Relaxed structures: Ca2IrO4

One point defect at a time was put into Ca2IrO4: O vacancy (5-fold site); Ca vacancy; Ir-on-Ca antisite. The perfect cell has 28 atoms. Its lattice was held, and the atoms relaxed.

A neutral O vacancy (5-fold site) in Ca2IrO4 (Cmmm), 28-atom cell, relaxed in r2SCAN:
{"group": "Imm2", "cell": {"a": 6.764, "b": 12.973, "c": 9.109}, "sites": [["Ca", "8e", 0.2418, 0.3708, 0.751], ["Ca", "8e", 0.2451, 0.1214, 0.7508], ["Ir", "2a", 0, 0, 0.4812], ["Ir", "2b", 0, 0.5, 0.5014], ["Ir", "4d", 0, 0.2494, 0.4983], ["O", "2a", 0, 0, 0.7525], ["O", "2b", 0, 0.5, 0.2768], ["O", "2b", 0, 0.5, 0.7275], ["O", "4d", 0, 0.2482, 0.2747], ["O", "4d", 0, 0.2497, 0.7247], ["O", "8e", 0.1796, 0.1241, 0.4951], ["O", "8e", 0.1826, 0.3746, 0.5009]]}

A neutral O vacancy (5-fold site) in Ca2IrO4 (Cmmm), 28-atom cell, relaxed in PBEsol:
{"group": "Imm2", "cell": {"a": 6.723, "b": 12.938, "c": 9.055}, "sites": [["Ca", "8e", 0.2423, 0.371, 0.751], ["Ca", "8e", 0.2452, 0.1214, 0.7505], ["Ir", "2a", 0, 0, 0.4822], ["Ir", "2b", 0, 0.5, 0.5014], ["Ir", "4d", 0, 0.2496, 0.4984], ["O", "2a", 0, 0, 0.7525], ["O", "2b", 0, 0.5, 0.276], ["O", "2b", 0, 0.5, 0.728], ["O", "4d", 0, 0.2482, 0.2742], ["O", "4d", 0, 0.2499, 0.7253], ["O", "8e", 0.1796, 0.1242, 0.4952], ["O", "8e", 0.1824, 0.3747, 0.5008]]}

A neutral Ca vacancy in Ca2IrO4 (Cmmm), 28-atom cell, relaxed in r2SCAN:
{"group": "C2/m", "cell": {"a": 11.345, "b": 12.973, "c": 6.764, "beta": 126.6}, "sites": [["Ca", "2a", 0, 0, 0], ["Ca", "2b", 0, 0.5, 0], ["Ca", "2c", 0, 0, 0.5], ["Ca", "4g", 0, 0.2455, 0], ["Ca", "4h", 0, 0.2668, 0.5], ["Ir", "8j", 0.2493, 0.3762, 0.4935], ["O", "4i", 0.2469, 0, 0.3338], ["O", "4i", 0.2486, 0, 0.6892], ["O", "8j", 0.0271, 0.1253, 0.2806], ["O", "8j", 0.0356, 0.3694, 0.2653], ["O", "8j", 0.2481, 0.2522, 0.6796]]}

A neutral Ca vacancy in Ca2IrO4 (Cmmm), 28-atom cell, relaxed in PBEsol:
{"group": "C2/m", "cell": {"a": 11.278, "b": 12.938, "c": 6.723, "beta": 126.59}, "sites": [["Ca", "2a", 0, 0, 0], ["Ca", "2c", 0, 0, 0.5], ["Ca", "2d", 0, 0.5, 0.5], ["Ca", "4g", 0, 0.267, 0], ["Ca", "4h", 0, 0.2456, 0.5], ["Ir", "8j", 0.2496, 0.3761, 0.5055], ["O", "4i", 0.2469, 0, 0.6606], ["O", "4i", 0.2485, 0, 0.3082], ["O", "8j", 0.0262, 0.1253, 0.2727], ["O", "8j", 0.0347, 0.3694, 0.3051], ["O", "8j", 0.2482, 0.2524, 0.3169]]}

A neutral Ir-on-Ca antisite in Ca2IrO4 (Cmmm), 28-atom cell, relaxed in r2SCAN:
{"group": "C2/m", "cell": {"a": 11.345, "b": 12.973, "c": 6.764, "beta": 126.6}, "sites": [["Ca", "2a", 0, 0, 0], ["Ca", "2b", 0, 0.5, 0], ["Ca", "2c", 0, 0, 0.5], ["Ca", "4g", 0, 0.2509, 0], ["Ca", "4h", 0, 0.2521, 0.5], ["Ir", "2d", 0, 0.5, 0.5], ["Ir", "8j", 0.2471, 0.3754, 0.5023], ["O", "4i", 0.2297, 0.5, 0.6799], ["O", "4i", 0.2493, 0.5, 0.3265], ["O", "8j", 0.0227, 0.3879, 0.2982], ["O", "8j", 0.026, 0.1276, 0.273], ["O", "8j", 0.25, 0.2494, 0.6858]]}

A neutral Ir-on-Ca antisite in Ca2IrO4 (Cmmm), 28-atom cell, relaxed in PBEsol:
{"group": "C2/m", "cell": {"a": 11.278, "b": 12.938, "c": 6.723, "beta": 126.59}, "sites": [["Ca", "2a", 0, 0, 0], ["Ca", "2c", 0, 0, 0.5], ["Ca", "2d", 0, 0.5, 0.5], ["Ca", "4g", 0, 0.2525, 0], ["Ca", "4h", 0, 0.2506, 0.5], ["Ir", "2b", 0, 0.5, 0], ["Ir", "8j", 0.247, 0.3754, 0.4925], ["O", "4i", 0.229, 0.5, 0.2803], ["O", "4i", 0.2495, 0.5, 0.6732], ["O", "8j", 0.0225, 0.3884, 0.2461], ["O", "8j", 0.0252, 0.1278, 0.278], ["O", "8j", 0.2498, 0.2495, 0.3142]]}
